Relaxed structures: Ti3N2

Films of Ti3N2 with (0001) faces were cut to different thicknesses. Each has the bulk's composition, and bare surfaces. The in-plane lattice was held at the bulk's, and all atoms relaxed.

The (0001) surface of Ti3N2 (R-3c), 4.8 Å film, relaxed in r2SCAN (VASP):
10
Lattice="5.1801 0 0 -2.59 4.4861 0 0 0 17.5655" pbc="T T F"
N 2.59 1.495 6.738
Ti 3.499 0.094 7.688
Ti 0.921 1.409 7.688
Ti 3.349 2.984 7.688
N 0 2.991 8.561
N 0 0 9.005
Ti 1.831 0.007 9.877
Ti 4.259 1.582 9.877
Ti 1.681 2.897 9.877
N 2.59 1.495 10.827

The (0001) surface of Ti3N2 (R-3c), 4.8 Å film, relaxed in PBEsol (GPAW):
10
Lattice="5.1436 0 0 -2.5718 4.4545 0 0 0 17.5655" pbc="T T F"
N 2.572 1.485 6.743
Ti 3.453 0.067 7.688
Ti 0.904 1.43 7.688
Ti 3.359 2.957 7.688
N 0 2.97 8.651
N 0 0 8.914
Ti 1.785 0.013 9.877
Ti 4.24 1.539 9.877
Ti 1.69 2.902 9.877
N 2.572 1.485 10.822

The (0001) surface of Ti3N2 (R-3c), 7.2 Å film, relaxed in r2SCAN (VASP):
15
Lattice="5.1801 0 0 -2.59 4.4861 0 0 0 19.9518" pbc="T T F"
N 2.59 1.495 6.755
Ti 0.886 1.54 7.608
Ti -1.699 2.948 7.608
Ti 0.813 4.484 7.608
N 0 0 8.655
N 0 2.991 8.877
Ti 1.665 0 9.976
Ti -0.833 1.442 9.976
Ti 1.757 3.044 9.976
N 2.59 1.495 11.074
N 0 0 11.297
Ti 3.403 0.003 12.344
Ti 0.891 1.538 12.344
Ti 3.476 2.946 12.344
N 0 2.991 13.197

The (0001) surface of Ti3N2 (R-3c), 7.2 Å film, relaxed in PBEsol (GPAW):
15
Lattice="5.1436 0 0 -2.5718 4.4545 0 0 0 19.9518" pbc="T T F"
N 2.572 1.485 6.763
Ti 0.872 1.521 7.616
Ti -1.69 2.939 7.616
Ti 0.818 4.449 7.616
N 0 0 8.68
N 0 2.97 8.876
Ti 1.65 0 9.976
Ti -0.825 1.429 9.976
Ti 1.747 3.025 9.976
N 2.572 1.485 11.075
N 0 0 11.272
Ti 3.39 0.006 12.335
Ti 0.882 1.516 12.335
Ti 3.444 2.933 12.335
N 0 2.97 13.189

The (0001) surface of Ti3N2 (R-3c), 9.5 Å film, relaxed in r2SCAN (VASP):
20
Lattice="5.1801 0 0 -2.59 4.4861 0 0 0 22.3381" pbc="T T F"
N 2.59 1.495 6.721
Ti 3.356 0.007 7.66
Ti 0.918 1.576 7.66
Ti 3.496 2.903 7.66
N 0 0 8.536
N 0 2.991 8.874
Ti 1.674 0.016 9.951
Ti 4.329 1.442 9.951
Ti 1.767 3.028 9.951
N 2.59 1.495 11.086
N 0 0 11.252
Ti 3.441 0.053 12.387
Ti 0.916 1.48 12.387
Ti 3.414 2.953 12.387
N 0 2.991 13.464
N 2.59 1.495 13.802
Ti -0.766 1.488 14.678
Ti 1.684 3.079 14.678
Ti -0.918 4.406 14.678
N 0 0 15.617

The (0001) surface of Ti3N2 (R-3c), 9.5 Å film, relaxed in PBEsol (GPAW):
20
Lattice="5.1436 0 0 -2.5718 4.4545 0 0 0 22.3381" pbc="T T F"
N 2.572 1.485 6.744
Ti 3.364 0.002 7.647
Ti 0.891 1.54 7.647
Ti 3.46 2.913 7.647
N 0 0 8.643
N 0 2.97 8.871
Ti 1.657 0.002 9.96
Ti 4.313 1.434 9.96
Ti 1.745 3.019 9.96
N 2.572 1.485 11.065
N 0 0 11.273
Ti 3.402 0.051 12.378
Ti 0.915 1.483 12.378
Ti 3.398 2.921 12.378
N 0 2.97 13.467
N 2.572 1.485 13.696
Ti -0.793 1.483 14.691
Ti 1.684 3.027 14.691
Ti -0.891 4.399 14.691
N 0 0 15.594
